Tetragonal Mn2FeSi from first principles

Mn2FeSi was built from Mn2FeGe (P4/mmm) by replacing Ge by Si.

The geometry is from PBEsol (VASP, 500 eV cutoff) under symmetry constraints. Values from the machine-learned potential MACE-MPA-0 and r2SCAN (VASP) follow a separate relaxation.

Computing times, on virtual CPUs of a shared Intel Xeon server
Method | k-points | One run
PBEsol (VASP) | 10×10×10 | not given
r2SCAN (VASP) | 10×10×10 | not given
rMS-RPBEl (VASP) | 10×10×10 | not given
RPA@PBEsol (VASP) | n/a | not given
MACE-MPA-0 | n/a | under 1 s on 1 CPU
PBEsol+DMFT (w2dynamics) | 18×16×16 | 9.7 min on 8 CPUs
One run is the wall time to compute the 4-atom cell from scratch, at fixed geometry with those k-points, plus any analysis of its bands, orbitals and charges, which differs between methods. The RPA's time for a cell covers about twenty starts of its program, on the primitive cell and several k-meshes, which count as one run. DMFT's k-points and times are for primitive cells, which can have fewer atoms, and one run covers its bands and all the iterations of its loop.

The formation energy's elemental references include antiferromagnetic fcc Mn. The anisotropy is the energy with the spins across an axis, as a mean over such directions, less that with them along it. Here that axis is the crystal's main axis of symmetry. It is the spin-orbit part alone, with no dipolar or shape energy, for a perfectly ordered crystal at 0 K, from the magnetic force theorem on a finer k-mesh than the one listed (in the first method, 18×18×19). In tests on 17 metals, PBEsol gave the measured sign for 16, but came within a factor of two for only 10. Bulk Mn2FeSi was computed with parallel spins. At its relaxed geometry under PBEsol, the lower of two antiparallel starts ends about 45 meV per magnetic atom higher, and no other order was tried.

Tetragonal, P4/mmm (No. 123), with a = 3.573 Å, c = 3.474 Å
Mn 2e (0, 1/2, 1/2)
Fe 1a (0, 0, 0)
Si 1c (1/2, 1/2, 0)

At 0 K, PBEsol finds no imaginary vibration at the zone centre. The RPA's numerical error is about 5 meV per atom in a crystal with a clear gap and 15 in one without (40 in a magnetic metal), or at times three times that, so it doesn't resolve smaller differences. Its formation energies count from magnetic elements whose own energies can be 0.1 to 0.2 eV per atom off. In RPA@PBEsol (VASP), at the PBEsol geometry and so with some strain energy, this crystal's formation energy from the elements is −0.206 eV/atom.

Formation energy (eV/atom): PBEsol gives −0.299, MACE-MPA-0 gives −0.260
Spin moment per atom (μB): PBEsol gives 1.39, r2SCAN gives 2.01
Volume per atom (Å³): PBEsol gives 11.09, MACE-MPA-0 gives 11.32
Magnetocrystalline anisotropy (positive for an easy axis), in meV/atom: PBEsol gives 0.034

It has no band gap in PBEsol, and the states at the Fermi level are mainly Mn d and Fe d. Dynamical mean-field theory (PBEsol+DMFT in w2dynamics; U = 6.6 eV and J = 0.82 eV on Fe d; U = 6 eV and J = 0.76 eV on Mn d) describes the paramagnet at 600 K. Such results depend on U and J. The paramagnet is a bad metal, in which d electrons of Mn scatter too strongly to form quasiparticles, so it has no mass enhancement. It has unscreened d moments of up to 1.8 μB.

A sample of this composition has been made, with a cell that fits F-43m (Trecha et al., 2026).